Computed properties of CaMgCu (P21/c)

The starting structure is a calculated one from the Alexandria database (agm003212422).

Method
r2SCAN: meta-GGA DFT (our DFT code), gave the structure
HSE06: hybrid DFT (our DFT code), at the r2SCAN geometry
PBEsol: plane-wave DFT (our DFT code), relaxed for itself
PET-MAD-S 1.6: machine-learned potential, relaxed for itself

Computing times, on virtual CPUs of a shared AMD EPYC server
Method | k-points | One run
r2SCAN (our DFT code) | 6×6×5 | 2.1 min on 1 CPU
r2SCAN (VASP) | 6×6×5 | not given
PBEsol (our DFT code) | 6×6×5 | 96 s on 1 CPU
r2SCAN-L (VASP) | 6×6×5 | not given
MS-PBEl (VASP) | 6×6×5 | not given
HSE06 (our DFT code) | 6×6×5 | 76 s on 12 CPUs
PET-MAD-S 1.6 | n/a | under 1 s on 1 CPU
One run is the wall time to compute the 12-atom cell from scratch, at fixed geometry with those k-points, plus any analysis of its bands, orbitals and charges, which differs between methods.

HSE06 tends to make a metal's bands too wide and its moments too large, so a GGA is often nearer to measurement. The density of states is a broadened average over interpolated bands, and can be 20% or more from the value at the Fermi level itself.

Structure
Monoclinic, P21/c (No. 14), with a = 6.530 Å, b = 5.712 Å, c = 7.924 Å, β = 110.9°
Mg 4e (0.419, 0.388, 0.304)
Ca 4e (0.836, 0.392, 0.132)
Cu 4e (0.176, 0.099, 0.025)

Stability
At 0 K, PBEsol finds no imaginary vibration at the zone centre.

Properties
Property | Method and value
Formation energy (eV/atom) | r2SCAN gives −0.105, PBEsol gives −0.108, PET-MAD-S 1.6 gives −0.102
Volume per atom (Å³) | r2SCAN gives 23.01, PBEsol gives 22.41, PET-MAD-S 1.6 gives 23.01
Bulk modulus (GPa) | PBEsol gives 43, PET-MAD-S 1.6 gives 40
Density of states within 0.4 eV of E_F (states/eV per atom) | r2SCAN gives 0.53, HSE06 gives 0.47, PBEsol gives 0.57
Shear modulus (GPa) | PBEsol gives 19, PET-MAD-S 1.6 gives 19
Debye temperature from elasticity (K) | PBEsol gives 287, PET-MAD-S 1.6 gives 290
Highest phonon at Γ (cm⁻¹) | PBEsol gives 239, PET-MAD-S 1.6 gives 234

It has no band gap in r2SCAN. It has none in HSE06 either. r2SCAN+D4 in our DFT code has no result, as its dispersion term jumps near this geometry.